Relaxed structures: HfZr3N4

One point defect at a time was put into HfZr3N4: Zr vacancy; Hf-on-Zr antisite; H interstitial. The perfect cell has 32 atoms. Its lattice was held, and the atoms relaxed.

A neutral Zr vacancy in HfZr3N4 (Pm-3m), 32-atom cell, relaxed in PBEsol (VASP):
{"group": "I4/mmm", "cell": {"a": 9.077, "c": 9.077}, "sites": [["Hf", "8h", 0.2456, 0.2456, 0], ["N", "4d", 0, 0.5, 0.25], ["N", "4e", 0, 0, 0.2561], ["N", "8f", 0.25, 0.25, 0.25], ["N", "8i", 0, 0.255, 0], ["N", "8j", 0, 0.2501, 0.5], ["Zr", "2b", 0, 0, 0.5], ["Zr", "4c", 0, 0.5, 0], ["Zr", "16n", 0, 0.2462, 0.2465]]}

A neutral Hf-on-Zr antisite in HfZr3N4 (Pm-3m), 32-atom cell, relaxed in PBEsol (VASP):
{"group": "I4/mmm", "cell": {"a": 9.077, "c": 9.077}, "sites": [["Hf", "2a", 0, 0, 0], ["Hf", "8h", 0.2493, 0.2493, 0.5], ["N", "4d", 0, 0.5, 0.25], ["N", "4e", 0, 0, 0.2458], ["N", "8f", 0.25, 0.25, 0.25], ["N", "8i", 0, 0.246, 0], ["N", "8j", 0, 0.25, 0.5], ["Zr", "2b", 0, 0, 0.5], ["Zr", "4c", 0, 0.5, 0], ["Zr", "16n", 0, 0.2508, 0.2507]]}

A neutral H interstitial in HfZr3N4 (Pm-3m), 32-atom cell, relaxed in PBEsol (VASP):
{"group": "R3m", "cell": {"a": 12.836, "c": 7.861}, "sites": [["H", "3a", 0, 0, 0.5027], ["Hf", "3a", 0, 0, 0.747], ["Hf", "9b", 0.0013, 0.5007, 0.7502], ["N", "3a", 0, 0, 0.2352], ["N", "9b", 0.0017, 0.5008, 0.2496], ["N", "9b", 0.0829, 0.1659, 0.9142], ["N", "9b", 0.1781, 0.0891, 0.5873], ["N", "18c", 0.0848, 0.4179, 0.9181], ["Zr", "9b", 0.0822, 0.1644, 0.4181], ["Zr", "9b", 0.167, 0.0835, 0.0814], ["Zr", "18c", 0.0826, 0.4156, 0.4173]]}
